Crystal record: CdZn5S4Se2 (Cm)

This crystal was built from CdZn5S4Te2 (Cm; itself made from ZnS by substitution) by replacing Te by Se.

We optimised the atoms and lattice with plane-wave PBEsol in Quantum ESPRESSO, keeping the symmetry. We then ran the hybrid PBE0@PBE (GPAW) on the result. For comparison we relaxed it with the machine-learned potential MACE-MPA-0+D3(BJ).

Computing times, on virtual CPUs of a shared server
Method | k-points | One run
PBEsol (Quantum ESPRESSO) | 6×6×6 | 3.2 min on 16 CPUs
PBE0@PBE (GPAW) | 4×4×4 | not given
MACE-MPA-0+D3(BJ) | n/a | under 1 s on 1 CPU
One run is the wall time to compute the 12-atom cell from scratch, at fixed geometry with those k-points, plus any analysis of its bands, orbitals and charges, which differs between methods.

The formation energy's elemental references include the S8 molecule.

Monoclinic, Cm (No. 8), with a = 12.973 Å, b = 3.886 Å, c = 11.057 Å, β = 115.2°
S 2a (0.8192, 0, 0.5433), 2a (0.1755, 0, 0.7248), 2a (0.8347, 0, 0.0411), 2a (0.1704, 0, 0.2057)
Zn 2a (0.0011, 0, 0.0082), 2a (0.3259, 0, 0.1531), 2a (0.6734, 0, 0.3265), 2a (0.3261, 0, 0.6647), 2a (0.6748, 0, 0.8398)
Cd 2a (0.9990, 0, 0.5110)
Se 2a (0.4992, 0, 0.3571), 2a (0.5008, 0, 0.8747)

Property | Method and value
Band gap (eV) | PBEsol gives 1.33, PBE0@PBE gives 3.18
Formation energy (eV/atom) | PBEsol gives −0.728, MACE-MPA-0+D3(BJ) gives −0.767
Volume per atom (Å³) | PBEsol gives 21.02, MACE-MPA-0+D3(BJ) gives 21.39
Bulk modulus (GPa) | MACE-MPA-0+D3(BJ) gives 70

In PBEsol the gap is direct; the valence edge is mainly Se p and S p; the conduction edge is mainly Zn s and S s.

At 0 K, MACE-MPA-0+D3(BJ) finds no imaginary vibration in a supercell of 48 atoms.